Trigonal Mg3Cd3Se5S from first principles

Mg3Cd3Se5S was derived from MgCdS2 (P3m1; itself made from CdS by substitution) by replacing 83.3% of the S by Se in an ordered pattern.

Method
We optimised the atoms and lattice with plane-wave PBE in VASP, keeping the symmetry. We then ran the hybrid PBE0@PBE (GPAW) on the result. For comparison we relaxed it with the machine-learned potential MACE-MPA-0.

Computing times, on virtual CPUs of a shared server
Method | k-points | One run
PBE (VASP) | 4×4×4 | not given
LAK (VASP) | 4×4×4 | not given
PBE0@PBE (GPAW) | 2×3×3 | 4.9 min on 4 CPUs
MACE-MPA-0 | n/a | under 1 s on 1 CPU
One run is the wall time to compute the 12-atom cell from scratch, at fixed geometry with those k-points, plus any analysis of its bands, orbitals and charges, which differs between methods.

The formation energy's elemental references include the S8 molecule.

Properties
Band gap (eV): PBE gives 1.33, PBE0@PBE gives 2.84
Formation energy (eV/atom): PBE gives −0.951, MACE-MPA-0 gives −0.959
Volume per atom (Å³): PBE gives 27.66, MACE-MPA-0 gives 28.09
Bulk modulus (GPa): MACE-MPA-0 gives 44
Harmonic-mean electron mass (m_e): PBE gives 0.135
Harmonic-mean hole mass (m_e): PBE gives 0.37

In PBE the gap is direct in this ordered cell; the valence edge is mainly Se p; the conduction edge is mainly Cd s and Se s. Local-orbital PBE in the program CP2K has no result, as it failed a test of convergence.

Stability
At 0 K, MACE-MPA-0 finds no imaginary vibration in a supercell of 24 atoms.

Structure
The crystal is trigonal (P31m). Its primitive cell in POSCAR format:
Mg3Cd3Se5S
1.0
0 0 -6.9594
3.7105 6.4268 0
3.7105 -6.4268 0
Mg Se S Cd
3 5 1 3
Direct
0.4927 0.9882 0.9882
0.4927 0.3451 0.6667
0.4927 0.6667 0.3451
0.8668 0.9963 0.9963
0.8668 0.337 0.6667
0.8668 0.6667 0.337
0.3874 0.3333 0
0.3874 0 0.3333
0.3876 0.6667 0.6667
0.0023 0.3333 0
0.0166 0.6667 0.6667
0.0023 0 0.3333

Mg has 1 S at 2.50 and 3 Se at 2.60 to 2.62 Å.